Relaxed structures: Cu2InGaSe4

A uniaxial stress strained Cu2InGaSe4 along [001]. Positive strain is tensile. The atoms and the rest of the lattice relaxed, so that the only stress is the imposed one.

Cu2InGaSe4 (I-4), +1.5% uniaxial strain along [001], relaxed in PBEsol (GPAW):
{"group": "I-4", "cell": {"a": 5.641, "c": 11.547}, "sites": [["Cu", "2a", 0, 0, 0], ["Cu", "2d", 0, 0.5, 0.75], ["Ga", "2c", 0, 0.5, 0.25], ["In", "2b", 0, 0, 0.5], ["Se", "8g", 0.2292, 0.2372, 0.8696]]}

Cu2InGaSe4 (I-4), +3% uniaxial strain along [001], relaxed in PBEsol (GPAW):
{"group": "I-4", "cell": {"a": 5.609, "c": 11.718}, "sites": [["Cu", "2a", 0, 0, 0], ["Cu", "2d", 0, 0.5, 0.75], ["Ga", "2c", 0, 0.5, 0.25], ["In", "2b", 0, 0, 0.5], ["Se", "8g", 0.2289, 0.2373, 0.8697]]}

Cu2InGaSe4 (I-4), +4.5% uniaxial strain along [001], relaxed in PBEsol (GPAW):
{"group": "I-4", "cell": {"a": 5.578, "c": 11.888}, "sites": [["Cu", "2a", 0, 0, 0], ["Cu", "2d", 0, 0.5, 0.75], ["Ga", "2c", 0, 0.5, 0.25], ["In", "2b", 0, 0, 0.5], ["Se", "8g", 0.2286, 0.2374, 0.8697]]}

Cu2InGaSe4 (I-4), +4.5% uniaxial strain along [001], other dimensions held, relaxed in PBEsol (GPAW):
{"group": "I-4", "cell": {"a": 5.675, "c": 11.888}, "sites": [["Cu", "2a", 0, 0, 0], ["Cu", "2d", 0, 0.5, 0.75], ["Ga", "2c", 0, 0.5, 0.25], ["In", "2b", 0, 0, 0.5], ["Se", "8g", 0.2298, 0.2374, 0.8697]]}
